Relaxed structures: BiSb3S2Se2Te2

In BiSb3S2Se2Te2, every Bi atom was replaced by Sc, Ga or In. Each began in the structure of BiSb3S2Se2Te2, and the atoms and the lattice relaxed within its symmetry.

ScSb3S2Se2Te2 (Cm), relaxed in r2SCAN+D3(BJ) (VASP):
{"group": "Cm", "cell": {"a": 19.776, "b": 3.985, "c": 7.136, "beta": 95.05}, "sites": [["S", "2a", 0.0021, 0, 0.9682], ["S", "2a", 0.008, 0.5, 0.5409], ["Sb", "2a", 0.0938, 0.5, 0.1794], ["Sb", "2a", 0.4054, 0.5, 0.3033], ["Sb", "2a", 0.4204, 0, 0.802], ["Sc", "2a", 0.0804, 0, 0.7049], ["Se", "2a", 0.1592, 0.5, 0.8748], ["Se", "2a", 0.3345, 0, 0.1215], ["Te", "2a", 0.173, 0, 0.3902], ["Te", "2a", 0.3232, 0.5, 0.6149]]}

ScSb3S2Se2Te2 (Cm), relaxed in rev-vdW-DF2 (VASP):
{"group": "Cm", "cell": {"a": 19.623, "b": 4.008, "c": 7.096, "beta": 95.14}, "sites": [["S", "2a", 0.4918, 0, 0.4675], ["S", "2a", 0.4972, 0.5, 0.0278], ["Sb", "2a", 0.0826, 0.5, 0.1936], ["Sb", "2a", 0.0929, 0, 0.6934], ["Sb", "2a", 0.4054, 0, 0.8192], ["Sc", "2a", 0.4193, 0.5, 0.2978], ["Se", "2a", 0.1674, 0.5, 0.8801], ["Se", "2a", 0.3393, 0, 0.1324], ["Te", "2a", 0.1806, 0, 0.3819], ["Te", "2a", 0.3236, 0.5, 0.6063]]}

GaSb3S2Se2Te2 (Cm), relaxed in r2SCAN+D3(BJ) (VASP):
{"group": "Cm", "cell": {"a": 19.502, "b": 3.98, "c": 7.011, "beta": 93.88}, "sites": [["Ga", "2a", 0.0843, 0, 0.7019], ["S", "2a", 0.0058, 0, 0.9588], ["S", "2a", 0.0061, 0.5, 0.5326], ["Sb", "2a", 0.0884, 0.5, 0.1777], ["Sb", "2a", 0.411, 0.5, 0.3134], ["Sb", "2a", 0.4201, 0, 0.8044], ["Se", "2a", 0.1562, 0.5, 0.8591], ["Se", "2a", 0.3362, 0, 0.1357], ["Te", "2a", 0.1693, 0, 0.3942], ["Te", "2a", 0.3226, 0.5, 0.6222]]}

GaSb3S2Se2Te2 (Cm), relaxed in rev-vdW-DF2 (VASP):
{"group": "Cm", "cell": {"a": 19.331, "b": 4.028, "c": 6.992, "beta": 93.91}, "sites": [["Ga", "2a", 0.0882, 0, 0.7043], ["S", "2a", 0.0039, 0.5, 0.522], ["S", "2a", 0.0057, 0, 0.9613], ["Sb", "2a", 0.0885, 0.5, 0.1806], ["Sb", "2a", 0.4125, 0.5, 0.3156], ["Sb", "2a", 0.4165, 0, 0.8078], ["Se", "2a", 0.1597, 0.5, 0.8584], ["Se", "2a", 0.3331, 0, 0.1337], ["Te", "2a", 0.1732, 0, 0.3925], ["Te", "2a", 0.3188, 0.5, 0.6238]]}

InSb3S2Se2Te2 (Cm), relaxed in r2SCAN+D3(BJ) (VASP):
{"group": "Cm", "cell": {"a": 19.641, "b": 4.032, "c": 7.102, "beta": 95.1}, "sites": [["In", "2a", 0.0854, 0, 0.6955], ["S", "2a", 0.0016, 0, 0.9732], ["S", "2a", 0.0038, 0.5, 0.532], ["Sb", "2a", 0.0891, 0.5, 0.1768], ["Sb", "2a", 0.4082, 0.5, 0.3086], ["Sb", "2a", 0.4192, 0, 0.8064], ["Se", "2a", 0.1611, 0.5, 0.8797], ["Se", "2a", 0.3356, 0, 0.129], ["Te", "2a", 0.1733, 0, 0.381], ["Te", "2a", 0.3229, 0.5, 0.6179]]}

InSb3S2Se2Te2 (Cm), relaxed in rev-vdW-DF2 (VASP):
{"group": "Cm", "cell": {"a": 19.441, "b": 4.068, "c": 7.094, "beta": 95.36}, "sites": [["In", "2a", 0.4125, 0.5, 0.3044], ["S", "2a", 0.497, 0, 0.4762], ["S", "2a", 0.4987, 0.5, 0.022], ["Sb", "2a", 0.0839, 0.5, 0.1911], ["Sb", "2a", 0.0909, 0, 0.6905], ["Sb", "2a", 0.4103, 0, 0.8203], ["Se", "2a", 0.1673, 0.5, 0.8747], ["Se", "2a", 0.3357, 0, 0.1207], ["Te", "2a", 0.1812, 0, 0.3811], ["Te", "2a", 0.3225, 0.5, 0.619]]}

InSb3S2Se2Te2 (Cm), held on the lattice of BiSb3S2Se2Te2, relaxed in r2SCAN+D3(BJ) (VASP):
{"group": "Cm", "cell": {"a": 19.805, "b": 4.092, "c": 7.091, "beta": 96.07}, "sites": [["In", "2a", 0.4154, 0.5, 0.3019], ["S", "2a", 0.4967, 0, 0.4679], ["S", "2a", 0.498, 0.5, 0.0277], ["Sb", "2a", 0.08, 0.5, 0.196], ["Sb", "2a", 0.0913, 0, 0.6937], ["Sb", "2a", 0.4114, 0, 0.822], ["Se", "2a", 0.1631, 0.5, 0.8736], ["Se", "2a", 0.3403, 0, 0.1167], ["Te", "2a", 0.1752, 0, 0.3864], ["Te", "2a", 0.3285, 0.5, 0.6142]]}

InSb3S2Se2Te2 (Cm), held on the lattice of BiSb3S2Se2Te2, relaxed in rev-vdW-DF2 (VASP):
{"group": "Cm", "cell": {"a": 19.549, "b": 4.12, "c": 7.135, "beta": 96.29}, "sites": [["In", "2a", 0.4132, 0.5, 0.3014], ["S", "2a", 0.4971, 0, 0.4743], ["S", "2a", 0.4987, 0.5, 0.0233], ["Sb", "2a", 0.083, 0.5, 0.1938], ["Sb", "2a", 0.0904, 0, 0.6928], ["Sb", "2a", 0.4109, 0, 0.8194], ["Se", "2a", 0.1657, 0.5, 0.8776], ["Se", "2a", 0.3371, 0, 0.1161], ["Te", "2a", 0.1794, 0, 0.3867], ["Te", "2a", 0.3244, 0.5, 0.6146]]}
